Crystal record: Cs3RbCa4As2Sb2 (I4mm)

Cs3RbCa4As2Sb2 was built from Cs2Ca2AsSb (P4mm) by replacing 25% of the Cs by Rb in an ordered pattern.

Method
Our DFT code relaxed the cell in r2SCAN, with our DFT code's soft PAW datasets, plane waves to 500 eV, Gaussian smearing of 0.02 eV. A copy was also relaxed with PBEsol (our DFT code) and the machine-learned potential SevenNet-0+D3(BJ).

Computing times, on virtual CPUs of a shared AMD EPYC server
Method | k-points | One run
r2SCAN (our DFT code) | 4×4×4 | 98 s on 1 CPU
PBEsol (our DFT code) | 4×4×4 | 48 s on 1 CPU
r2SCAN+SOC (our DFT code) | 4×4×4 | 71 s on 4 CPUs
HSE06 (VASP) | 2×2×2 | not given
SevenNet-0+D3(BJ) | n/a | under 1 s on 1 CPU
One run is the wall time to compute the 12-atom cell from scratch, at fixed geometry with those k-points, plus any analysis of its bands, orbitals and charges, which differs between methods.

Spin-orbit coupling is left out of the properties listed below, though the crystal holds Sb.

Structure
The crystal is tetragonal (I4mm). Its primitive cell in extended XYZ format, in Å:
12
Lattice="-5.3065 5.3065 0 -5.3065 -5.3065 0 5.3065 0 8.4868" pbc="T T T"
Ca 2.649 0 5.499
Ca -2.649 0 5.499
Ca 0 2.649 5.499
Ca 0 -2.649 5.499
As -2.653 -2.653 6.886
As -2.653 2.653 6.886
Sb 0 0 3.768
Sb -5.307 0 3.834
Rb -5.307 0 8.478
Cs -5.307 0 0.042
Cs -2.653 -2.653 2.226
Cs -2.653 2.653 2.226

Properties
Property | Method and value
Band gap (eV) | r2SCAN gives 1.95, PBEsol gives 1.51
Formation energy (eV/atom) | r2SCAN gives −1.034, PBEsol gives −0.848, SevenNet-0+D3(BJ) gives −0.812
Volume per atom (Å³) | r2SCAN gives 39.83, PBEsol gives 38.26, SevenNet-0+D3(BJ) gives 38.48
Mean static permittivity | r2SCAN gives 11.2, PBEsol gives 12.5
Bulk modulus (GPa) | PBEsol gives 20, SevenNet-0+D3(BJ) gives 18

In r2SCAN the gap is indirect; the valence edge is mainly As p.

Stability
At 0 K, r2SCAN finds no imaginary vibration at the zone centre.